Relaxed structures: Sc3Cu4Sn2

In Sc3Cu4Sn2, one Cu atom in 12 (9-fold site) was replaced by Fe, Zn or Pt. All runs used one cell of 27 atoms, in which the atoms and the lattice relaxed.

Sc3Cu4Sn2 (P31m), relaxed in r2SCAN:
{"group": "P31m", "cell": {"a": 6.661, "c": 4.169}, "sites": [["Cu", "1a", 0, 0, 0.9992], ["Cu", "3c", 0, 0.779, 0.4994], ["Sc", "3c", 0, 0.3939, 0.0006], ["Sn", "2b", "1/3", "2/3", 0.5005]]}

Sc3Cu4Sn2 (P31m), relaxed in PBEsol:
{"group": "P31m", "cell": {"a": 6.595, "c": 4.146}, "sites": [["Cu", "1a", 0, 0, 0.0006], ["Cu", "3c", 0, 0.2214, 0.5005], ["Sc", "3c", 0, 0.6049, 0.9996], ["Sn", "2b", "1/3", "2/3", 0.4996]]}

Sc3Cu4Sn2 (P31m), relaxed in r2SCAN+rVV10:
{"group": "P31m", "cell": {"a": 6.63, "c": 4.158}, "sites": [["Cu", "1a", 0, 0, 0.0007], ["Cu", "3c", 0, 0.2211, 0.5005], ["Sc", "3c", 0, 0.6059, 0.9995], ["Sn", "2b", "1/3", "2/3", 0.4996]]}

Fe substituting for Cu (9-fold site) in Sc3Cu4Sn2 (P31m), 1 in 12, spin-polarized, relaxed in r2SCAN:
{"group": "R3m", "cell": {"a": 11.539, "c": 12.542}, "sites": [["Cu", "3a", 0, 0, 0.3303], ["Cu", "3a", 0, 0, 0.6671], ["Cu", "9b", 0.0731, 0.1463, 0.4994], ["Cu", "9b", 0.0733, 0.1465, 0.1629], ["Cu", "9b", 0.0749, 0.1498, 0.8318], ["Fe", "3a", 0, 0, 0.9912], ["Sc", "9b", 0.1989, 0.3979, 0.67], ["Sc", "9b", 0.2016, 0.4033, 0.9996], ["Sc", "9b", 0.2025, 0.4049, 0.3366], ["Sn", "18c", 0.0029, 0.3347, 0.1684]]}

Fe substituting for Cu (9-fold site) in Sc3Cu4Sn2 (P31m), 1 in 12, spin-polarized, relaxed in PBEsol:
{"group": "R3m", "cell": {"a": 11.399, "c": 12.48}, "sites": [["Cu", "3a", 0, 0, 0.3324], ["Cu", "3a", 0, 0, 0.6666], ["Cu", "9b", 0.0733, 0.1466, 0.1649], ["Cu", "9b", 0.0737, 0.1474, 0.4995], ["Cu", "9b", 0.0737, 0.1474, 0.8338], ["Fe", "3a", 0, 0, 0.9985], ["Sc", "9b", 0.2014, 0.4029, 0.9999], ["Sc", "9b", 0.2016, 0.4032, 0.3345], ["Sc", "9b", 0.2038, 0.4077, 0.6671], ["Sn", "18c", 0.001, 0.3336, 0.1672]]}

Fe substituting for Cu (9-fold site) in Sc3Cu4Sn2 (P31m), 1 in 12, spin-polarized, relaxed in r2SCAN+rVV10:
{"group": "R3m", "cell": {"a": 11.487, "c": 12.506}, "sites": [["Cu", "3a", 0, 0, 0.3305], ["Cu", "3a", 0, 0, 0.6668], ["Cu", "9b", 0.0732, 0.1464, 0.4993], ["Cu", "9b", 0.0733, 0.1466, 0.1631], ["Cu", "9b", 0.0748, 0.1497, 0.8318], ["Fe", "3a", 0, 0, 0.9918], ["Sc", "9b", 0.1991, 0.3982, 0.6698], ["Sc", "9b", 0.2016, 0.4031, 0.9996], ["Sc", "9b", 0.2025, 0.4049, 0.3366], ["Sn", "18c", 0.0029, 0.3347, 0.1684]]}

Zn substituting for Cu (9-fold site) in Sc3Cu4Sn2 (P31m), 1 in 12, relaxed in r2SCAN:
{"group": "R3m", "cell": {"a": 11.565, "c": 12.502}, "sites": [["Cu", "3a", 0, 0, 0.3329], ["Cu", "3a", 0, 0, 0.6675], ["Cu", "9b", 0.0734, 0.1469, 0.5006], ["Cu", "9b", 0.0738, 0.1477, 0.166], ["Cu", "9b", 0.0747, 0.1494, 0.8325], ["Sc", "9b", 0.196, 0.392, 0.6671], ["Sc", "9b", 0.2019, 0.4038, 0.9985], ["Sc", "9b", 0.2027, 0.4055, 0.3352], ["Sn", "18c", 0.0022, 0.334, 0.1669], ["Zn", "3a", 0, 0, 0.9986]]}

Zn substituting for Cu (9-fold site) in Sc3Cu4Sn2 (P31m), 1 in 12, relaxed in PBEsol:
{"group": "R3m", "cell": {"a": 11.445, "c": 12.444}, "sites": [["Cu", "3a", 0, 0, 0.3331], ["Cu", "3a", 0, 0, 0.6673], ["Cu", "9b", 0.0736, 0.1472, 0.5004], ["Cu", "9b", 0.074, 0.1479, 0.1664], ["Cu", "9b", 0.0747, 0.1493, 0.8325], ["Sc", "9b", 0.196, 0.3919, 0.667], ["Sc", "9b", 0.2016, 0.4032, 0.9986], ["Sc", "9b", 0.2022, 0.4044, 0.335], ["Sn", "18c", 0.002, 0.3339, 0.1668], ["Zn", "3a", 0, 0, 0.999]]}

Zn substituting for Cu (9-fold site) in Sc3Cu4Sn2 (P31m), 1 in 12, relaxed in r2SCAN+rVV10:
{"group": "R3m", "cell": {"a": 11.51, "c": 12.472}, "sites": [["Cu", "3a", 0, 0, 0.3334], ["Cu", "3a", 0, 0, 0.6678], ["Cu", "9b", 0.0735, 0.1469, 0.5009], ["Cu", "9b", 0.0739, 0.1477, 0.1665], ["Cu", "9b", 0.0746, 0.1493, 0.833], ["Sc", "9b", 0.1962, 0.3924, 0.6667], ["Sc", "9b", 0.2019, 0.4038, 0.9983], ["Sc", "9b", 0.2026, 0.4053, 0.3348], ["Sn", "18c", 0.0021, 0.334, 0.1666], ["Zn", "3a", 0, 0, 0.9991]]}

Pt substituting for Cu (9-fold site) in Sc3Cu4Sn2 (P31m), 1 in 12, relaxed in r2SCAN:
{"group": "R3m", "cell": {"a": 11.57, "c": 12.575}, "sites": [["Cu", "3a", 0, 0, 0.3382], ["Cu", "3a", 0, 0, 0.6606], ["Cu", "9b", 0.0736, 0.1473, 0.8239], ["Cu", "9b", 0.0742, 0.1483, 0.1764], ["Cu", "9b", 0.0746, 0.1491, 0.4993], ["Pt", "3a", 0, 0, 0.0004], ["Sc", "9b", 0.2006, 0.4013, 0.3324], ["Sc", "9b", 0.2027, 0.4055, 0.6664], ["Sc", "9b", 0.2036, 0.4073, 0.0017], ["Sn", "18c", 0.0004, 0.3346, 0.5001]]}

Pt substituting for Cu (9-fold site) in Sc3Cu4Sn2 (P31m), 1 in 12, relaxed in PBEsol:
{"group": "R3m", "cell": {"a": 11.444, "c": 12.532}, "sites": [["Cu", "3a", 0, 0, 0.3369], ["Cu", "3a", 0, 0, 0.6613], ["Cu", "9b", 0.0739, 0.1478, 0.8247], ["Cu", "9b", 0.0742, 0.1485, 0.499], ["Cu", "9b", 0.0743, 0.1486, 0.1749], ["Pt", "3a", 0, 0, 0], ["Sc", "9b", 0.2006, 0.4012, 0.3328], ["Sc", "9b", 0.2021, 0.4041, 0.6673], ["Sc", "9b", 0.2024, 0.4048, 0.0012], ["Sn", "18c", 0, 0.3328, 0.8337]]}

Pt substituting for Cu (9-fold site) in Sc3Cu4Sn2 (P31m), 1 in 12, relaxed in r2SCAN+rVV10:
{"group": "R3m", "cell": {"a": 11.514, "c": 12.545}, "sites": [["Cu", "3a", 0, 0, 0.3381], ["Cu", "3a", 0, 0, 0.6609], ["Cu", "9b", 0.0737, 0.1474, 0.8241], ["Cu", "9b", 0.0742, 0.1483, 0.176], ["Cu", "9b", 0.0745, 0.1489, 0.4994], ["Pt", "3a", 0, 0, 0.0003], ["Sc", "9b", 0.2007, 0.4014, 0.3325], ["Sc", "9b", 0.2024, 0.4049, 0.6665], ["Sc", "9b", 0.2034, 0.4067, 0.0015], ["Sn", "18c", 0.0003, 0.3344, 0.5001]]}
